Computed properties of Al3In2P3Sb2 (Cm)

Al3In2P3Sb2 was modelled from In5As3Sb2 (Cm; itself made from InAs by substitution) by replacing 60% of the In by Al in an ordered pattern, then replacing As by P.

How was it computed?
VASP relaxed the cell in PBEsol, with PBE PAW potentials (Al, P, In_d, Sb), a 520 eV cutoff, Gaussian smearing of 0.1 eV. That geometry also served for the hybrid HSE06@PBE (GPAW). A copy was also relaxed with the machine-learned potential PET-OMAD-S.

Computing times, on virtual CPUs of a shared server
Method | k-points | One run
PBEsol (VASP) | 7×7×7 | not given
r2SCAN (VASP) | 7×7×7 | not given
HSE06@PBE (GPAW) | 4×4×4 | 17 min on 8 CPUs
PET-OMAD-S | n/a | under 1 s on 1 CPU
One run is the wall time to compute the 10-atom cell from scratch, at fixed geometry with those k-points, plus any analysis of its bands, orbitals and charges, which differs between methods.

The formation energy's elemental references include orthorhombic P.

Where are the atoms?
data_Al3In2P3Sb2
_symmetry_space_group_name_H-M 'Cm'
_symmetry_Int_Tables_number 8
_cell_length_a 13.833
_cell_length_b 4.175
_cell_length_c 10.201
_cell_angle_alpha 90
_cell_angle_beta 119.35
_cell_angle_gamma 90
loop_
_atom_site_label
_atom_site_fract_x
_atom_site_fract_y
_atom_site_fract_z
P1 0.5972 0 0.4131
P2 0.7942 0 0.1994
P3 0.4022 0 0.5949
In1 0.9969 0 0.2633
Al1 0.5882 0 0.6389
Al2 0.2163 0 0.0685
In2 0.7952 0 0.4515
Al3 0.403 0 0.8271
Sb1 0.0053 0 0.995
Sb2 0.2016 0 0.7983

What does the calculation predict?
Band gap (eV): PBEsol gives 0.92, HSE06@PBE gives 1.64
Formation energy (eV/atom): PBEsol gives −0.235, PET-OMAD-S gives −0.237
Volume per atom (Å³): PBEsol gives 25.68, PET-OMAD-S gives 25.59
Bulk modulus (GPa): PET-OMAD-S gives 61

In PBEsol the gap is direct; the valence edge is mainly Sb p and P p.

What is known of its stability?
At 0 K, PET-OMAD-S finds no imaginary vibration in a supercell of 80 atoms.